Relaxed structures: Au5Al

The outermost plane of Au on both faces of a (10-10) film of Au5Al was replaced by Cu, Ag or Hg. The film has 18 atoms in its cell. They relaxed, at the in-plane lattice that an earlier step gave it.

A (10-10) film of Au5Al, about 13 Å thick ({11-20} on the underlying hexagonal axes), relaxed in PBEsol:
18
Lattice="4.9697 0 0 0 4.6635 0 0 0 24.4767" pbc="T T F"
Au 3.337 2.332 6.587
Au 4.777 0 6.665
Al 2.394 0 7.837
Au 0.9 2.332 7.783
Au 3.292 2.332 9.366
Au 0.064 0 9.463
Au 2.548 0 10.791
Au 0.839 2.332 10.833
Al 0.065 0 12.238
Au 3.388 2.332 12.238
Au 0.839 2.332 13.643
Au 2.548 0 13.685
Au 0.064 0 15.014
Au 3.292 2.332 15.111
Al 2.394 0 16.639
Au 0.9 2.332 16.693
Au 4.777 0 17.812
Au 3.337 2.332 17.889

A (10-10) film of Au5Al, about 13 Å thick ({11-20} on the underlying hexagonal axes), relaxed in r2SCAN:
18
Lattice="4.9697 0 0 0 4.6635 0 0 0 24.4767" pbc="T T F"
Au 3.33 2.332 6.45
Au 4.771 0 6.556
Au 0.904 2.332 7.675
Al 2.409 0 7.76
Au 3.266 2.332 9.282
Au 0.075 0 9.397
Au 2.561 0 10.77
Au 0.824 2.332 10.821
Al 0.085 0 12.238
Au 3.39 2.332 12.238
Au 2.561 0 13.707
Au 0.824 2.332 13.656
Au 0.075 0 15.079
Au 3.266 2.332 15.195
Al 2.409 0 16.716
Au 0.904 2.332 16.802
Au 4.771 0 17.921
Au 3.33 2.332 18.027

A (10-10) film of Au5Al, about 13 Å thick ({11-20} on the underlying hexagonal axes), with Cu for the outermost Au, relaxed in PBEsol:
18
Lattice="4.9697 0 0 0 4.6635 0 0 0 24.3008" pbc="T T F"
Cu 4.804 0 6.814
Cu 3.635 2.332 6.791
Au 1.115 2.332 7.339
Al 2.411 0 7.877
Au 4.92 0 9.342
Au 3.2 2.332 9.283
Au 2.412 0 10.714
Au 0.734 2.332 10.73
Al 4.913 0 12.15
Au 3.29 2.332 12.15
Au 2.412 0 13.587
Au 0.734 2.332 13.57
Au 4.92 0 14.959
Au 3.2 2.332 15.018
Al 2.411 0 16.424
Au 1.115 2.332 16.962
Cu 4.804 0 17.487
Cu 3.635 2.332 17.51

A (10-10) film of Au5Al, about 13 Å thick ({11-20} on the underlying hexagonal axes), with Cu for the outermost Au, relaxed in r2SCAN:
18
Lattice="4.9697 0 0 0 4.6635 0 0 0 24.3008" pbc="T T F"
Cu 0.006 0 6.726
Cu 3.801 2.332 6.751
Au 1.285 2.332 7.025
Al 2.474 0 7.796
Au 3.075 2.332 9.213
Au 4.816 0 9.274
Au 2.301 0 10.686
Au 0.61 2.332 10.72
Al 4.813 0 12.15
Au 3.177 2.332 12.15
Au 2.301 0 13.615
Au 0.61 2.332 13.581
Au 4.816 0 15.027
Au 3.075 2.332 15.088
Al 2.474 0 16.505
Au 1.285 2.332 17.276
Cu 0.006 0 17.575
Cu 3.801 2.332 17.55

A (10-10) film of Au5Al, about 13 Å thick ({11-20} on the underlying hexagonal axes), with Ag for the outermost Au, relaxed in PBEsol:
18
Lattice="4.9697 0 0 0 4.6635 0 0 0 24.3008" pbc="T T F"
Ag 4.864 0 6.519
Ag 3.356 2.332 6.468
Au 0.907 2.332 7.677
Al 2.429 0 7.93
Au 3.278 2.332 9.242
Au 0.018 0 9.313
Au 2.503 0 10.719
Au 0.816 2.332 10.74
Al 0.034 0 12.15
Au 3.381 2.332 12.15
Au 2.503 0 13.582
Au 0.816 2.332 13.561
Au 0.018 0 14.987
Au 3.278 2.332 15.059
Al 2.429 0 16.371
Au 0.907 2.332 16.623
Ag 4.864 0 17.782
Ag 3.356 2.332 17.833

A (10-10) film of Au5Al, about 13 Å thick ({11-20} on the underlying hexagonal axes), with Ag for the outermost Au, relaxed in r2SCAN:
18
Lattice="4.9697 0 0 0 4.6635 0 0 0 24.3008" pbc="T T F"
Ag 3.374 2.332 6.325
Ag 4.882 0 6.391
Au 0.932 2.332 7.541
Al 2.439 0 7.898
Au 0.016 0 9.232
Au 3.253 2.332 9.157
Au 2.498 0 10.698
Au 0.785 2.332 10.726
Al 0.034 0 12.15
Au 3.365 2.332 12.15
Au 2.498 0 13.602
Au 0.785 2.332 13.575
Au 0.016 0 15.069
Au 3.253 2.332 15.144
Al 2.439 0 16.402
Au 0.932 2.332 16.759
Ag 4.882 0 17.909
Ag 3.374 2.332 17.975

A (10-10) film of Au5Al, about 13 Å thick ({11-20} on the underlying hexagonal axes), with Hg for the outermost Au, relaxed in PBEsol:
18
Lattice="4.9697 0 0 0 4.6635 0 0 0 24.3008" pbc="T T F"
Hg 3.353 2.332 6.022
Hg 4.914 0 6.184
Au 1.037 2.332 7.628
Al 2.35 0 8.124
Au 4.925 0 9.223
Au 3.362 2.332 9.157
Au 2.443 0 10.745
Au 0.797 2.332 10.719
Al 4.947 0 12.15
Au 3.36 2.332 12.15
Au 2.443 0 13.555
Au 0.797 2.332 13.582
Au 4.925 0 15.077
Au 3.362 2.332 15.144
Al 2.35 0 16.176
Au 1.037 2.332 16.672
Hg 4.914 0 18.117
Hg 3.353 2.332 18.279

A (10-10) film of Au5Al, about 13 Å thick ({11-20} on the underlying hexagonal axes), with Hg for the outermost Au, relaxed in r2SCAN:
18
Lattice="4.9697 0 0 0 4.6635 0 0 0 24.3008" pbc="T T F"
Hg 3.416 2.332 5.586
Hg 0.053 0 5.979
Au 1.167 2.332 7.365
Al 2.309 0 8.141
Au 3.38 2.332 8.991
Au 4.891 0 9.151
Au 2.385 0 10.734
Au 0.698 2.332 10.711
Al 4.874 0 12.15
Au 3.258 2.332 12.15
Au 2.385 0 13.567
Au 0.698 2.332 13.59
Au 4.891 0 15.15
Au 3.38 2.332 15.31
Al 2.309 0 16.16
Au 1.167 2.332 16.936
Hg 0.053 0 18.322
Hg 3.416 2.332 18.715
